Relaxed structures: LiLa2OsO6

In LiLa2OsO6, every La atom was replaced by Sc, Y, Ce or Lu. Each began in the structure of LiLa2OsO6, and the atoms and the lattice relaxed within its symmetry.

LiLa2OsO6 (P21/c), spin-polarized, relaxed in PBEsol (VASP):
{"group": "P2_1/c", "cell": {"a": 5.506, "b": 5.709, "c": 9.53, "beta": 125.03}, "sites": [["La", "4e", 0.2372, 0.5569, 0.2488], ["Li", "2a", 0, 0, 0], ["O", "4e", 0.1667, 0.6941, 0.9562], ["O", "4e", 0.2618, 0.2142, 0.9529], ["O", "4e", 0.3416, 0.5238, 0.7556], ["Os", "2d", 0.5, 0, 0.5]]}

LiLu2OsO6 (P21/c), held on the lattice of LiLa2OsO6, spin-polarized, relaxed in PBEsol (VASP):
{"group": "P2_1/c", "cell": {"a": 5.506, "b": 5.71, "c": 9.53, "beta": 125.03}, "sites": [["Li", "2a", 0, 0, 0], ["Lu", "4e", 0.2167, 0.5623, 0.2308], ["O", "4e", 0.1507, 0.6729, 0.9583], ["O", "4e", 0.2376, 0.2168, 0.9065], ["O", "4e", 0.4058, 0.5779, 0.7699], ["Os", "2d", 0.5, 0, 0.5]]}
